Computed properties of V3Nb2Cr2 (C2/m)

V3Nb2Cr2 was built from Ti3Nb2Mo2 (C2/m) by replacing Mo by Cr, then replacing Ti by V.

Method
Our DFT code relaxed the cell in r2SCAN, with our DFT code's soft PAW datasets, plane waves to 500 eV, Gaussian smearing of 0.1 eV. A copy was also relaxed with the hybrid HSE06 (our DFT code), PBEsol (our DFT code) and the machine-learned potential MACE-MPA-0.

Computing times, on virtual CPUs of a shared AMD EPYC server
Method | k-points | One run
r2SCAN (our DFT code) | 14×14×6 | 2.6 min on 1 CPU
r2SCAN (GPAW) | 14×14×6 | not given
PBEsol (our DFT code) | 14×14×6 | 73 s on 1 CPU
r2SCAN (our DFT code, second run) | 14×14×6 | 90 s on 2 CPUs
mBEEF (VASP) | 14×14×6 | not given
HSE06 (our DFT code) | 11×11×5 | 62 s on 8 CPUs
MACE-MPA-0 | n/a | under 1 s on 1 CPU
One run is the wall time to compute the 7-atom cell from scratch, at fixed geometry with those k-points, plus any analysis of its bands, orbitals and charges, which differs between methods.

The properties listed below are for a state with no moment on Cr. HSE06 tends to make a metal's bands too wide and its moments too large, so a GGA is often nearer to measurement. The density of states is a broadened average over interpolated bands, and can be 20% or more from the value at the Fermi level itself.

Properties
Method | Formation energy (eV/atom) | Volume per atom (Å³) | Bulk modulus (GPa) | Density of states within 0.4 eV of E_F (states/eV per atom)
r2SCAN | 0.127 | 14.05 | n/a | 1.13
HSE06 | 0.330 | 13.87 | n/a | 0.77
PBEsol | 0.048 | 13.72 | n/a | 1.17
MACE-MPA-0 | 0.041 | 14.29 | 195 | n/a

It has no band gap in r2SCAN, and the states at the Fermi level are mainly V d and Cr d. It has none in HSE06 either.

Stability
At 0 K, PBEsol finds no imaginary vibration at the zone centre. In r2SCAN it is unstable against its elements.

Structure
data_V3Nb2Cr2
_symmetry_space_group_name_H-M 'C2/m'
_symmetry_Int_Tables_number 12
_cell_length_a 9.455
_cell_length_b 3.016
_cell_length_c 6.99
_cell_angle_alpha 90
_cell_angle_beta 99.26
_cell_angle_gamma 90
loop_
_atom_site_label
_atom_site_fract_x
_atom_site_fract_y
_atom_site_fract_z
V1 0 0 0
V2 0.4201 0 0.2655
Nb1 0.1389 0 0.4152
Cr1 0.7183 0 0.1269